Relaxed structures: HfTiS2Se2

Sheets with different numbers of (100) layers were taken from layered HfTiS2Se2, stacked as in the bulk. Indices refer to the conventional cell of the ordered crystal (P2/m). Each sheet stands free in vacuum, and its atoms and in-plane lattice relaxed.

A sheet of HfTiS2Se2 (P2/m), 1 layer, relaxed in PBE+D3(BJ) (VASP):
6
Lattice="3.5511 0 0 0 6.1645 0 0 0 16.1648" pbc="T T F"
Se 1.776 5.202 6.49
S 0 1.986 6.662
Ti 0 0 8.082
Hf 1.776 3.082 8.082
S 0 4.178 9.502
Se 1.776 0.963 9.675

A sheet of HfTiS2Se2 (P2/m), 2 layers, relaxed in PBE+D3(BJ) (VASP):
12
Lattice="3.5478 0 0 0 6.1518 0 0 0 21.9851" pbc="T T F"
Se 1.774 5.201 6.466
S 0 1.983 6.637
Hf 1.774 3.083 8.041
Ti 0 6.148 8.081
S 0 4.166 9.482
Se 1.774 0.97 9.644
Se 1.774 5.066 12.341
S 0 1.87 12.503
Hf 1.774 2.953 13.944
Ti 0 6.039 13.904
S 0 4.053 15.348
Se 1.774 0.835 15.52

A sheet of HfTiS2Se2 (P2/m), 3 layers, relaxed in PBE+D3(BJ) (VASP):
18
Lattice="3.5462 0 0 0 6.1475 0 0 0 27.8055" pbc="T T F"
Se 1.773 5.199 6.449
S 0 1.984 6.621
Hf 1.773 3.083 8.026
Ti 0 6.145 8.068
S 0 4.165 9.469
Se 1.773 0.971 9.63
Se 1.773 5.071 12.319
S 0 1.87 12.478
Hf 1.773 2.958 13.903
Ti 0 6.032 13.903
S 0 4.046 15.327
Se 1.773 0.845 15.486
Se 1.773 4.945 18.176
S 0 1.752 18.337
Ti 0 5.918 19.738
Hf 1.773 2.833 19.78
S 0 3.933 21.184
Se 1.773 0.717 21.356
